Relaxed structures: CsCuBr3

In CsCuBr3, every Br atom was replaced by Cl or I. Each began in the structure of CsCuBr3, and the atoms and the lattice relaxed within its symmetry.

CsCuBr3 (C2221), relaxed in PBEsol (VASP):
{"group": "C222_1", "cell": {"a": 7.515, "b": 12.597, "c": 12.496}, "sites": [["Br", "4a", 0.0111, 0.5, 0], ["Br", "4b", 0, 0.1928, 0.25], ["Br", "8c", 0.204, 0.2643, 0.4889], ["Br", "8c", 0.2444, 0.4259, 0.222], ["Cs", "4a", 0.0185, 0, 0], ["Cs", "4b", 0, 0.3233, 0.75], ["Cu", "8c", 0.012, 0.3443, 0.122]]}

CsCuCl3 (C2221), relaxed in PBEsol (VASP):
{"group": "C222_1", "cell": {"a": 7.234, "b": 12.0, "c": 11.864}, "sites": [["Cl", "4a", 0.0132, 0.5, 0], ["Cl", "4b", 0, 0.2004, 0.25], ["Cl", "8c", 0.1975, 0.2667, 0.4872], ["Cl", "8c", 0.2385, 0.4274, 0.2192], ["Cs", "4a", 0.02, 0, 0], ["Cs", "4b", 0, 0.32, 0.75], ["Cu", "8c", 0.0135, 0.3472, 0.1197]]}

CsCuI3 (C2221), held on the lattice of CsCuBr3, relaxed in PBEsol (VASP):
{"group": "C222_1", "cell": {"a": 7.514, "b": 12.586, "c": 12.493}, "sites": [["Cs", "4a", 0.0003, 0, 0.5], ["Cs", "4b", 0, 0.332, 0.75], ["Cu", "8c", 0.0001, 0.3329, 0.3698], ["I", "4a", 0.0001, 0.5, 0.5], ["I", "4b", 0, 0.1598, 0.25], ["I", "8c", 0.243, 0.0794, 0.7503], ["I", "8c", 0.2496, 0.2501, 0.0001]]}
